Crystal record: ZnSnS2 (Pmc21)

This crystal was derived from PbSnS2 (Pmc21) by replacing Pb by Zn.

How was it computed?
The DFT code relaxed the cell in rVV10, with the DFT code's soft PAW datasets, plane waves to 420 eV, Gaussian smearing of 0.1 eV. A copy was also relaxed with r2SCAN+rVV10.

Computing times, on virtual CPUs of a shared AMD EPYC server
Method | k-points | One run
rVV10 | 9×9×3 | 59 s on 1 CPU
r2SCAN+rVV10 | 9×9×3 | 45 s on 1 CPU
HSE06 | 9×9×3 | 1.7 min on 6 CPUs
One run is the wall time to compute the 8-atom cell from scratch, at fixed geometry with those k-points, plus any analysis of its bands, orbitals and charges, which differs between methods.

An atom moved by 1.6 Å as the cell relaxed, so its bonds may not be those that it was built with. A machine-learned potential finds that this structure, once disturbed, distorts and gains at least 9 meV per atom. The formation energy's elemental references include the S8 molecule. The density of states is a broadened average over interpolated bands, and can be 20% or more from the value at the Fermi level itself. The geometry comes from the rVV10 functional, which tends to make lattice constants too large, by up to about 3%.

Where are the atoms?
The crystal is orthorhombic (Pmc21). Its primitive cell in extended XYZ format, in Å:
8
Lattice="3.95 0 0 0 4.4242 0 0 0 11.8782" pbc="T T T"
S 0 4.088 8.991
S 0 0.336 3.052
S 1.975 1.64 6.198
S 1.975 2.784 0.259
Sn 1.975 2.891 2.92
Sn 1.975 1.533 8.859
Zn 0 3.542 11.23
Zn 0 0.882 5.291

What is known of its stability?
At 0 K, rVV10 finds no imaginary vibration at the zone centre.

What does the calculation predict?
Property | rVV10 | r2SCAN+rVV10
Band gap (eV) | 0.00 | 0.49
Formation energy (eV/atom) | −0.599 | −0.599
Volume per atom (Å³) | 25.95 | 25.44
Bulk modulus (GPa) | 23 | 20
Density of states within 0.4 eV of E_F (states/eV per atom) | 0.03 | n/a
Shear modulus (GPa) | 15 | 13

It has no band gap in rVV10, and the states at the Fermi level are mainly S p and Sn p.